LiEuRh (Pnma)

The starting structure is that of MgLaRh (Pnma), with La replaced by Eu, and Mg replaced by Li.

VASP relaxed the atoms and the lattice in PBE+U, with PBE PAW potentials (Li_sv, Rh_pv, Eu), a 520 eV cutoff, Gaussian smearing of 0.1 eV, U = 6 eV on Eu f and 4×7×2 k-points along the computed cell's own vectors. The spins are collinear and spin–orbit coupling is left out, so no moment has an orbital part. An atom's moment is the part within a sphere round it, so the atoms' moments needn't add up to the cell's.

Computing times, on virtual CPUs of a shared Intel Xeon server
Method | k-points | Work | Runs | Total CPU time
PBE+U (VASP) | 4×7×2 | 1 cell of 24 atoms, relaxed | 3 | 73 h
A total includes any relaxation, mostly from another method's geometry, and further runs for band edges, spin states, other properties or references, whose cells and meshes can differ.

The PBE+U formation energy is against the pure elements, each relaxed by the same method, and has no fitted corrections. In a test on known compounds, such values lay typically 0.05 eV per atom from measured enthalpies, and over 0.18 in one case of ten. It doesn't show whether the crystal is stable against other compounds.

The crystal is orthorhombic (Pnma). Its 24-atom cell in fractional coordinates:
a, b, c = 7.281, 4.159, 16.757 Å; α, β, γ = 90°, 90°, 90°
Li 0.5015 0.75 0.0635
Li 0.4985 0.25 0.9365
Li 0.8517 0.75 0.1491
Li 0.9985 0.25 0.5635
Li 0.1483 0.25 0.8509
Li 0.3517 0.75 0.3509
Li 0.6483 0.25 0.6491
Li 0.0015 0.75 0.4365
Rh 0.734 0.25 0.0617
Rh 0.265 0.25 0.6866
Rh 0.266 0.75 0.9383
Rh 0.765 0.25 0.8134
Rh 0.235 0.75 0.1866
Rh 0.766 0.75 0.5617
Rh 0.234 0.25 0.4383
Rh 0.735 0.75 0.3134
Eu 0.3437 0.75 0.5609
Eu 0.4711 0.75 0.7809
Eu 0.0289 0.25 0.2809
Eu 0.9711 0.75 0.7191
Eu 0.6563 0.25 0.4391
Eu 0.5289 0.25 0.2191
Eu 0.1563 0.25 0.0609
Eu 0.8437 0.75 0.9391

Spin moments in μB, in the same order of atoms:
PBE+U: 0.00 0.00 0.00 0.00 0.00 0.00 0.00 0.00 −0.18 −0.24 −0.18 −0.24 −0.24 −0.18 −0.18 −0.24 6.73 6.72 6.72 6.72 6.73 6.72 6.73 6.73

Property | Method and value
Net spin moment of the 24-atom cell | PBE+U gives 55.81 μB
Formation energy | PBE+U gives −0.159 eV/atom
Volume | PBE+U gives 21.14 Å³ per atom

In PBE+U the state given has parallel spins, and no gap or one of under 0.1 eV. Its spins started with sizes of 7 μB on Eu. The crystal was relaxed from a start with parallel spins. No other order was tried, so the true one is left open. The relaxation kept the symmetry of the atoms and their starting spins. Any distortions of under 0.02 Å were then averaged out.